Relaxed structures: ZnS

In ZnS, one Zn atom in 15 (site 5 of 5) was replaced by Li, Cu or Cd. All runs used one cell of 30 atoms, in which the atoms and the lattice relaxed.

Li substituting for Zn (site 5 of 5) in ZnS (Cm), 1 in 15, relaxed in PBEsol (VASP):
30
Lattice="-5.6826 -3.2809 0.0076 5.6794 -3.2753 -0.0038 1.8786 1.0846 15.4876" pbc="T T T"
Zn -1.897 -3.28 0.032
Zn 1.89 -3.278 0.028
S -3.76 -2.171 0.785
S -0.004 -2.224 0.782
S 3.751 -2.167 0.778
Zn -3.78 -2.182 3.07
Zn -0.007 -2.206 3.066
Zn 3.765 -2.178 3.062
S -1.9 -3.281 3.895
S 1.888 -3.28 3.891
S -0.005 -0.003 3.856
Zn -1.902 -3.284 6.202
Zn 1.885 -3.28 6.198
Zn -0.008 -0.004 6.167
S -0.007 -4.379 6.973
S -1.896 -1.095 6.972
S 1.883 -1.092 6.969
Zn -0.006 -4.381 9.3
Zn -1.906 -1.1 9.3
Zn 1.883 -1.09 9.297
S -1.898 -3.288 10.071
S 1.883 -3.275 10.068
S -0.015 -0.009 10.073
Zn -1.923 -3.274 12.408
Zn 1.882 -3.304 12.404
Zn 0.007 0.004 12.409
S -3.798 -2.193 13.142
S -0.011 -2.192 13.174
S 3.775 -2.189 13.17
Li 1.877 1.084 15.484

Cu substituting for Zn (site 5 of 5) in ZnS (Cm), 1 in 15, spin-polarized, relaxed in PBEsol (VASP):
30
Lattice="-5.6629 -3.2695 0.0024 5.6612 -3.2666 -0.0012 1.8826 1.0869 15.4762" pbc="T T T"
Zn -1.889 -3.27 0.014
Zn 1.885 -3.267 0.013
S -3.815 -2.203 0.754
S 3.811 -2.202 0.754
S -0.003 -2.134 0.755
Zn -3.784 -2.185 3.066
Zn -0.007 -2.18 3.067
Zn 3.769 -2.183 3.066
S -1.894 -3.272 3.863
S 1.881 -3.271 3.862
S -0.006 -0.003 3.871
Zn -1.892 -3.271 6.181
Zn 1.883 -3.27 6.18
Zn -0.004 -0.002 6.182
S -0.004 -4.358 6.965
S -1.891 -1.092 6.965
S 1.885 -1.091 6.964
Zn -0.001 -4.358 9.291
Zn -1.89 -1.091 9.291
Zn 1.886 -1.089 9.289
S -1.89 -3.27 10.073
S 1.885 -3.268 10.072
S -0.002 -0.001 10.072
Zn -1.905 -3.256 12.402
Zn 1.889 -3.288 12.4
Zn 0.02 0.012 12.401
S -3.773 -2.179 13.203
S 0.001 -2.178 13.166
S 3.775 -2.177 13.165
Cu 1.881 1.086 15.473

Cd substituting for Zn (site 5 of 5) in ZnS (Cm), 1 in 15, relaxed in PBEsol (VASP):
30
Lattice="-5.7156 -3.2999 0 5.7159 -3.3005 0 1.9052 1.0999 15.5882" pbc="T T T"
Cd 0 0 0.001
S 0 -2.342 0.842
S -3.687 -2.129 0.842
S 3.688 -2.13 0.842
Zn -3.789 -2.187 3.164
Zn 0 -2.225 3.162
Zn 3.789 -2.188 3.162
S -1.905 -3.3 3.95
S 1.905 -3.3 3.95
S -0.001 0 3.884
Zn -0.001 -0.001 6.216
Zn -1.904 -3.301 6.266
Zn 1.906 -3.299 6.266
S 0.002 -4.41 7.012
S -1.899 -1.097 7.013
S 1.898 -1.094 7.012
Zn 0.004 -4.408 9.339
Zn -1.909 -1.102 9.34
Zn 1.901 -1.093 9.339
S -1.897 -3.306 10.104
S 1.904 -3.291 10.104
S -0.01 -0.006 10.112
Zn -1.884 -3.311 12.428
Zn 1.906 -3.276 12.428
Zn -0.019 -0.011 12.434
S -3.808 -2.198 13.093
S 0.001 -2.2 13.24
S 3.811 -2.199 13.24
Zn 0 -2.201 15.57
Zn 3.81 -2.2 15.57
